Relaxed structures: InAs

The amount of Si in InAs was varied, by putting it in place of one In atom in cells of 36, 16 and 8 atoms. In each cell the atoms and the lattice relaxed.

Si substituting for In in InAs (P63mc), 5.56% Si, relaxed in PBEsol:
{"group": "R3m", "cell": {"a": 12.89, "c": 20.954}, "sites": [["As", "3a", 0, 0, 0.0595], ["As", "3a", 0, 0, 0.402], ["As", "3a", 0, 0, 0.7354], ["As", "9b", 0.1029, 0.2058, 0.9082], ["As", "9b", 0.1107, 0.2214, 0.2344], ["As", "9b", 0.1109, 0.2218, 0.5692], ["As", "18c", 0.0004, 0.3313, 0.7372], ["In", "3a", 0, 0, 0.2767], ["In", "3a", 0, 0, 0.61], ["In", "9b", 0.1091, 0.2183, 0.7805], ["In", "9b", 0.1108, 0.2216, 0.4438], ["In", "9b", 0.111, 0.2221, 0.1078], ["In", "18c", 0.0015, 0.3336, 0.6112], ["Si", "3a", 0, 0, 0.944]]}

Si substituting for In in InAs (P63mc), 12.5% Si, relaxed in PBEsol:
16
Lattice="-4.2928 0.0069 6.914 4.2928 0.0069 6.914 -4.2928 7.3993 0.0071" pbc="T T T"
As -2.019 6.083 2.66
As 0 2.611 2.754
In -4.293 4.94 3.426
In -2.183 1.233 3.455
As 0 4.965 5.878
As -4.293 4.927 6.038
As -2.192 1.239 6.088
As 2.192 1.239 6.088
In 0 2.475 6.805
In -6.425 6.151 6.908
In -2.161 6.151 6.908
In -4.293 2.51 7.024
As 0 2.491 9.441
As -2.274 6.09 9.574
In -2.109 1.239 10.369
Si -4.293 4.954 10.352

Si substituting for In in InAs (P63mc), 25% Si, relaxed in PBEsol:
8
Lattice="4.2823 0 0 -2.1411 -3.7086 0 0 0 -13.4326" pbc="T T T"
As 2.141 -1.236 -10.983
In 0 -2.472 -10.081
As 0 -2.472 -7.445
In 2.141 -1.236 -6.563
As 2.141 -1.236 -3.91
Si 0 -2.472 -3.439
As 0 -2.472 -1.051
In 2.141 -1.236 -0.184
